Trigonal Y3Fe2Co6Ni from first principles

The starting structure is a calculated one from the Open Quantum Materials Database.

We optimised the atoms and lattice with plane-wave r2SCAN in VASP, keeping the symmetry. We then ran PBEsol+SOC (VASP) on the result. For comparison we relaxed it with PBEsol (VASP) and the machine-learned potential PET-OMat-S.

Computing times, on virtual CPUs of a shared Intel Xeon server
Method | k-points | One run
r2SCAN (VASP) | 7×7×7 | not given
r2SCAN (GPAW) | 7×7×7 | 34 min on 8 CPUs
PBEsol (VASP) | 7×7×7 | not given
PBEsol+SOC (VASP) | 7×7×7 | not given
MS-PBEl (VASP) | 7×7×7 | not given
PET-OMat-S | n/a | under 1 s on 1 CPU
PBEsol+DMFT (w2dynamics) | 8×8×8 | not given
One run is the wall time to compute the 12-atom cell from scratch, at fixed geometry with those k-points, plus any analysis of its bands, orbitals and charges, which differs between methods. DMFT's k-points and times are for primitive cells, which can have fewer atoms, and one run covers its bands and all the iterations of its loop.

r2SCAN tends to overstate a metal's moments. The density of states is a broadened average over interpolated bands, and can be 20% or more from the value at the Fermi level itself. The spins were started parallel, and another order may lie lower.

The crystal is trigonal (R-3m). Its primitive cell in fractional coordinates:
a, b, c = 5.063, 5.063, 8.531 Å; α, β, γ = 107.26°, 90°, 120°
Fe 0.6694 0.3389 0.0083
Fe 0.3306 0.6611 0.9917
Co 0.9096 0.3337 0.7579
Co 0.0904 0.6663 0.2421
Co 0.4242 0.8484 0.7579
Co 0.5758 0.1516 0.2421
Co 0.4242 0.3337 0.7579
Co 0.5758 0.6663 0.2421
Ni 0.5 0 0.5
Y 0 0 0
Y 0.858 0.7161 0.5742
Y 0.142 0.2839 0.4258

Property | r2SCAN | PBEsol | PBEsol+SOC | PET-OMat-S
Formation energy (eV/atom) | −0.149 | −0.180 | n/a | −0.190
Spin moment per atom (μB) | 1.07 | 0.89 | 0.94 | n/a
Volume per atom (Å³) | 14.83 | 13.97 | n/a | 14.56
Bulk modulus (GPa) | n/a | n/a | n/a | 109
Density of states within 0.4 eV of E_F (states/eV per atom) | 0.82 | 1.28 | 1.25 | n/a

It has no band gap in r2SCAN. Dynamical mean-field theory (PBEsol+DMFT in w2dynamics; U = 7.3 eV and J = 0.88 eV on Co d; U = 6.6 eV and J = 0.82 eV on Fe d; U = 8.5 eV and J = 0.93 eV on Ni d) describes the paramagnet at 600 K. Such results depend on U and J. The paramagnet is a metal whose quasiparticles are damped, so its mass enhancement is rough. It has a mass enhancement of 2.9 and unscreened d moments of up to 1.8 μB.

At 0 K, PET-OMat-S finds no imaginary vibration in a supercell of 48 atoms.